Tetragonal CaMgS2 from first principles

This crystal was modelled from MgSe (Fm-3m) by replacing 50% of the Mg by Sr in an ordered pattern, then replacing Se by S, then replacing Sr by Ca.

We optimised the atoms and lattice with plane-wave r2SCAN in VASP, keeping the symmetry. We then ran G0W0@LDA (ABINIT) on the result. For comparison we relaxed it with PBEsol (GPAW) and the machine-learned potential PET-MAD-S 1.6.

Computing times, on virtual CPUs of a shared Intel Xeon server
Method | k-points | One run
r2SCAN (VASP) | 9×9×6 | not given
r2SCAN (GPAW) | 9×9×6 | 2.4 min on 2 CPUs
PBEsol (GPAW) | 9×9×6 | 89 s on 2 CPUs
revTPSS (VASP) | 9×9×6 | not given
HSE06 (VASP) | 5×5×4 | not given
G0W0@LDA (ABINIT) | 4×4×3 | not given
PET-MAD-S 1.6 | n/a | under 1 s on 1 CPU
One run is the wall time to compute the 4-atom cell from scratch, at fixed geometry with those k-points, plus any analysis of its bands, orbitals and charges, which differs between methods.

The G0W0@LDA gap is rough, as its k-mesh is coarse. The formation energy's elemental references include the S8 molecule.

The crystal is tetragonal (P4/mmm). Its primitive cell in extended XYZ format, in Å:
4
Lattice="2.7413 0 2.7413 2.7413 0 -2.7413 0 5.4819 0" pbc="T T T"
Ca 0 0 0
Mg 2.741 2.741 0
S 0 2.741 0
S 2.741 0 0

Ca has 6 S at 2.74 Å; Mg has 6 S at 2.74 Å.

Property | Method and value
Band gap (eV) | r2SCAN gives 2.78, G0W0@LDA gives 3.61, PBEsol gives 2.14
Formation energy (eV/atom) | r2SCAN gives −1.985, PBEsol gives −1.788, PET-MAD-S 1.6 gives −2.024
Volume per atom (Å³) | r2SCAN gives 20.60, PBEsol gives 20.14, PET-MAD-S 1.6 gives 20.59
Bulk modulus (GPa) | PBEsol gives 68, PET-MAD-S 1.6 gives 67
Harmonic-mean electron mass (m_e) | r2SCAN gives 0.348
Harmonic-mean hole mass (m_e) | r2SCAN gives 0.49
Shear modulus (GPa) | PBEsol gives 46, PET-MAD-S 1.6 gives 46

In r2SCAN the gap is indirect; the valence edge is mainly S p; the conduction edge is mainly Mg s.

At 0 K, PBEsol finds no imaginary vibration at the zone centre.